Relaxed structures: Si3N4

The crystal structure of Si3N4 at 20 GPa was changed from I-43d to Fd-3m, P63 or P63/m. The composition was held, and the atoms and the lattice relaxed at 20 GPa within each structure's symmetry.

Si3N4 (Fd-3m), at 20 GPa, relaxed in PBE (Quantum ESPRESSO):
{"group": "Fd-3m", "origin": 2, "cell": {"a": 7.632}, "sites": [["N", "32e", 0.0071, 0.0071, 0.2429], ["Si", "8b", 0.125, 0.125, 0.625], ["Si", "16c", 0, 0, 0]]}

Si3N4 (P63/m), at 20 GPa, started as P63, relaxed in PBE (Quantum ESPRESSO):
{"group": "P6_3/m", "cell": {"a": 7.465, "c": 2.859}, "sites": [["N", "2d", "1/3", "2/3", 0.75], ["N", "6h", 0.0264, 0.3288, 0.25], ["Si", "6h", 0.1704, 0.4063, 0.75]]}
